Relaxed structures: BaSrLaTaO6

In BaSrLaTaO6, every Ta atom was replaced by Nb or Bi. Each began in the structure of BaSrLaTaO6, and the atoms and the lattice relaxed within its symmetry.

BaSrLaNbO6 (Cm), unstable to distortion according to a learned potential, relaxed in HSE06 (VASP):
{"group": "Cm", "cell": {"a": 10.328, "b": 6.025, "c": 6.07, "beta": 124.65}, "sites": [["Ba", "2a", 0.2457, 0, 0.7382], ["La", "2a", 0.4976, 0.5, 0.0005], ["Nb", "2a", 0.4994, 0, 0.4997], ["O", "2a", 0.223, 0.5, 0.8255], ["O", "2a", 0.2748, 0, 0.1965], ["O", "4b", 0.0532, 0.2763, 0.3188], ["O", "4b", 0.4506, 0.241, 0.6642], ["Sr", "2a", 0.252, 0.5, 0.2737]]}

BaSrLaNbO6 (Cm), unstable to distortion according to a learned potential, relaxed in PBEsol (VASP):
{"group": "Cm", "cell": {"a": 10.276, "b": 5.992, "c": 6.058, "beta": 124.61}, "sites": [["Ba", "2a", 0.2455, 0, 0.7373], ["La", "2a", 0.4972, 0.5, 0.0001], ["Nb", "2a", 0.4995, 0, 0.4999], ["O", "2a", 0.2234, 0.5, 0.8301], ["O", "2a", 0.2737, 0, 0.1924], ["O", "4b", 0.056, 0.2751, 0.3208], ["O", "4b", 0.4482, 0.2431, 0.6621], ["Sr", "2a", 0.2523, 0.5, 0.2744]]}

BaSrLaBiO6 (Cm), unstable to distortion according to a learned potential, relaxed in PBEsol (VASP):
{"group": "Cm", "cell": {"a": 10.498, "b": 6.132, "c": 6.161, "beta": 124.65}, "sites": [["Ba", "2a", 0.2464, 0, 0.7349], ["Bi", "2a", 0.0003, 0.5, 0.5002], ["La", "2a", 0.4987, 0.5, 0.9996], ["O", "2a", 0.2326, 0.5, 0.8432], ["O", "2a", 0.2646, 0, 0.177], ["O", "4b", 0.0582, 0.2669, 0.3153], ["O", "4b", 0.4441, 0.25, 0.6689], ["Sr", "2a", 0.2528, 0.5, 0.2766]]}

BaSrLaBiO6 (Cm), unstable to distortion according to a learned potential, relaxed in r2SCAN (VASP):
{"group": "Cm", "cell": {"a": 10.562, "b": 6.164, "c": 6.195, "beta": 124.71}, "sites": [["Ba", "2a", 0.2465, 0, 0.7368], ["Bi", "2a", 0.0003, 0.5, 0.5002], ["La", "2a", 0.4989, 0.5, 0.9999], ["O", "2a", 0.2314, 0.5, 0.8397], ["O", "2a", 0.2658, 0, 0.1811], ["O", "4b", 0.0562, 0.2685, 0.3143], ["O", "4b", 0.4459, 0.2489, 0.6691], ["Sr", "2a", 0.2528, 0.5, 0.2755]]}

BaSrLaBiO6 (Cm), held on the lattice of BaSrLaTaO6, relaxed in HSE06 (VASP):
{"group": "Cm", "cell": {"a": 10.344, "b": 6.035, "c": 6.076, "beta": 124.67}, "sites": [["Ba", "2a", 0.2468, 0, 0.7372], ["Bi", "2a", 0.0004, 0.5, 0.5003], ["La", "2a", 0.4983, 0.5, 0.9995], ["O", "2a", 0.2305, 0.5, 0.8421], ["O", "2a", 0.2664, 0, 0.1788], ["O", "4b", 0.0578, 0.2685, 0.3167], ["O", "4b", 0.4446, 0.2486, 0.6673], ["Sr", "2a", 0.2529, 0.5, 0.274]]}

BaSrLaBiO6 (Cm), held on the lattice of BaSrLaTaO6, relaxed in PBEsol (VASP):
{"group": "Cm", "cell": {"a": 10.289, "b": 6.001, "c": 6.063, "beta": 124.63}, "sites": [["Ba", "2a", 0.2467, 0, 0.7367], ["Bi", "2a", 0.0004, 0.5, 0.5004], ["La", "2a", 0.4978, 0.5, 0.9989], ["O", "2a", 0.2323, 0.5, 0.8476], ["O", "2a", 0.2642, 0, 0.1743], ["O", "4b", 0.0603, 0.2662, 0.3172], ["O", "4b", 0.4425, 0.2513, 0.6668], ["Sr", "2a", 0.253, 0.5, 0.2742]]}

BaSrLaBiO6 (Cm), held on the lattice of BaSrLaTaO6, relaxed in r2SCAN (VASP):
{"group": "Cm", "cell": {"a": 10.366, "b": 6.042, "c": 6.098, "beta": 124.72}, "sites": [["Ba", "2a", 0.2531, 0.5, 0.2618], ["Bi", "2a", 0.4996, 0, 0.4996], ["La", "2a", 0.002, 0, 0.0008], ["O", "2a", 0.2347, 0.5, 0.8218], ["O", "2a", 0.2686, 0, 0.1558], ["O", "4b", 0.0556, 0.2499, 0.3327], ["O", "4b", 0.4418, 0.2321, 0.684], ["Sr", "2a", 0.2471, 0, 0.7267]]}
